Relaxed structures: WMoO6

The amount of Cl in WMoO6 was varied, by putting it in place of one O atom (site 3 of 6) in cells of 32 and 16 atoms. In each cell the atoms and the lattice relaxed.

Cl substituting for O (site 3 of 6) in WMoO6 (Pc), 4.17% Cl, relaxed in PBE (Quantum ESPRESSO):
32
Lattice="-0.0275 5.4297 5.4912 0.0043 -5.3078 5.3718 7.9235 5.3474 0.1017" pbc="T T T"
Cl 5.974 4.69 0.889
O 0.412 0.12 1.923
O 3.994 2.71 2.081
Mo 0.253 1.319 3.178
O 5.924 1.182 3.417
O 5.921 6.475 3.392
O 1.97 1.638 3.486
W 4.161 1.46 3.553
O 0.079 -0.072 4.638
O 3.709 0.044 4.749
O 4.166 2.746 4.84
O 3.838 5.412 4.845
O 7.68 2.574 4.918
O 7.769 7.954 4.997
Mo 0.276 3.98 5.875
O 1.835 -1.523 6.034
W 3.616 -1.426 6.005
Mo 7.713 3.97 5.98
O 2.061 3.79 6.126
O 5.9 4.296 6.202
W 3.988 4.188 6.305
O 0.12 0.203 7.345
O 3.662 0.065 7.487
O 4.121 2.771 7.545
O 7.79 2.833 7.624
O 3.784 5.469 7.564
O 7.82 8.27 7.683
Mo 0.197 1.455 8.571
W 4.143 1.285 8.756
O 1.932 1.655 8.807
O 0.306 -0.027 10.04
O 4.006 2.765 10.232

Cl substituting for O (site 3 of 6) in WMoO6 (Pc), 8.33% Cl, spin-polarized, relaxed in PBE (Quantum ESPRESSO):
16
Lattice="-0.004 5.2814 0 -0.0208 0.0002 5.2815 9.49 0.0073 0.0405" pbc="T T T"
Mo 0.106 3.961 0.628
O 2.31 3.962 0.632
W 4.069 3.964 0.642
Cl 7.326 3.969 0.666
O 0.305 0.023 1.936
O 4.513 0.007 1.927
O 0.303 2.654 1.972
O 4.512 2.681 1.969
Mo 0.714 1.321 3.271
O 2.426 1.323 3.282
W 4.884 1.324 3.287
O 6.602 1.325 3.29
O 0.285 2.618 4.602
O 4.506 2.64 4.644
O 4.503 5.246 4.602
O 0.286 5.27 4.566
